LiAgGa2 (Fm-3m)

LiAgGa2 was modelled from LiPtGa2 (Fm-3m) by replacing Pt by Ag.

How was it computed?
The geometry is from PBE (GPAW, 600 eV cutoff) under symmetry constraints. Values from the machine-learned potential MACE-MPA-0, r2SCAN (VASP) and PBEsol (VASP) follow a separate relaxation.

Computing times, on virtual CPUs of a shared server
Method | k-points | One run
PBE (GPAW) | 11×11×11 | 47 s on 2 CPUs
PBEsol (VASP) | 11×11×11 | not given
r2SCAN (VASP) | 11×11×11 | not given
MACE-MPA-0 | n/a | under 1 s on 1 CPU
One run is the wall time to compute the 4-atom cell from scratch, at fixed geometry with those k-points, plus any analysis of its bands, orbitals and charges, which differs between methods.

A machine-learned potential finds that this structure, once disturbed, distorts and gains at least 36 meV per atom. The density of states is a broadened average over interpolated bands, and can be 20% or more from the value at the Fermi level itself. The Fermi velocity is from interpolated bands, which at times puts it 10 to 20% too low.

Where are the atoms?
The crystal is cubic (Fm-3m). Its primitive cell in extended XYZ format, in Å:
4
Lattice="0 3.2242 3.2242 3.2242 0 3.2242 3.2242 3.2242 0" pbc="T T T"
Li 3.224 3.224 3.224
Ga 1.612 1.612 1.612
Ga 4.836 4.836 4.836
Ag 0 0 0

What does the calculation predict?
Property | PBE | MACE-MPA-0 | r2SCAN | PBEsol
Formation energy (eV/atom) | −0.179 | −0.181 | −0.131 | −0.186
Volume per atom (Å³) | 16.76 | 16.85 | 16.10 | 15.79
Bulk modulus (GPa) | n/a | 53 | n/a | n/a
Density of states at E_F (states/eV per atom) | 0.31 | n/a | 0.28 | 0.29
Highest phonon at Γ (cm⁻¹) | 278 | 279 | n/a | 296
Mean Fermi velocity (10⁵ m/s) | 11.7 | n/a | 12.1 | 11.6

It has no band gap in PBE.

What is known of its stability?
At 0 K, PBE finds almost no stiffness against one strain.